Computed properties of Pb3Sn3SeTe5 (P2/m)

The starting structure is that of PbSnTe2 (P4/mmm), with 1/6 of the Te replaced by Se in one ordered arrangement.

How was it computed?
We optimised the atoms and lattice with plane-wave r2SCAN in our DFT code, keeping the symmetry. We then ran the hybrid HSE06 (VASP) on the result. For comparison we relaxed it with PBEsol (our DFT code) and the hybrid HISS+SOC (our DFT code).

Computing times, on virtual CPUs of a shared AMD EPYC server
Method | k-points | One run
r2SCAN (our DFT code) | 3×6×2 | 53 s on 1 CPU
r2SCAN (VASP) | 3×6×2 | not given
PBEsol (our DFT code) | 3×6×2 | 36 s on 1 CPU
r2SCAN+rVV10 (VASP) | 3×6×2 | not given
HSE06 (VASP) | 2×5×2 | not given
HISS+SOC (our DFT code) | 2×5×2 | 3.2 min on 12 CPUs
One run is the wall time to compute the 12-atom cell from scratch, at fixed geometry with those k-points, plus any analysis of its bands, orbitals and charges, which differs between methods. Semilocal runs correct the energies, forces and stresses of HSE06 (VASP) and HISS+SOC (our DFT code) for a coarse k-mesh, and a single run's time leaves them out.

HISS is a doubly range-separated hybrid on PBE, with exact exchange only at middle range. The HSE06 k-mesh is coarse, which can put its gap about 0.1 eV off.

Where are the atoms?
data_Pb3Sn3SeTe5
_symmetry_space_group_name_H-M 'P2/m'
_symmetry_Int_Tables_number 10
_cell_length_a 7.844
_cell_length_b 4.519
_cell_length_c 11.09
_cell_angle_alpha 90
_cell_angle_beta 90.22
_cell_angle_gamma 90
loop_
_atom_site_label
_atom_site_fract_x
_atom_site_fract_y
_atom_site_fract_z
Se1 0.5 0.5 0.5
Sn1 0.1725 0.5 0.6632
Sn2 0.5 0.5 0
Te1 0 0 0.5
Te2 0.1673 0.5 0.1736
Te3 0.6664 0 0.1665
Pb1 0.3437 0 0.3442
Pb2 0 0 0

What is known of its stability?
The polar vibrations of monochalcogenides of Ge, Sn or Pb are sensitive to the pseudopotential, the basis and, with a narrow gap or none, the k-mesh. Under one functional, two programs can differ on them by tens of cm⁻¹, and even on whether the cell is stable, so a difference between methods needn't come from the functional. At 0 K, PBEsol finds it unstable, with imaginary vibration at the zone centre (down to 43i cm⁻¹).

What does the calculation predict?
Property | Method and value
Band gap (eV) | r2SCAN gives 0.03, HSE06 gives 0.16, PBEsol gives 0.00, HISS+SOC gives 0.50
Formation energy (eV/atom) | r2SCAN gives −0.402, PBEsol gives −0.350
Volume per atom (Å³) | r2SCAN gives 32.76, PBEsol gives 31.43, HISS+SOC gives 32.07
Bulk modulus (GPa) | PBEsol gives 47
Shear modulus (GPa) | PBEsol gives 29
Debye temperature from elasticity (K) | PBEsol gives 207
Highest TO phonon at Γ (cm⁻¹) | PBEsol gives 132

The r2SCAN gap is so narrow that the bands may be crossed or inverted.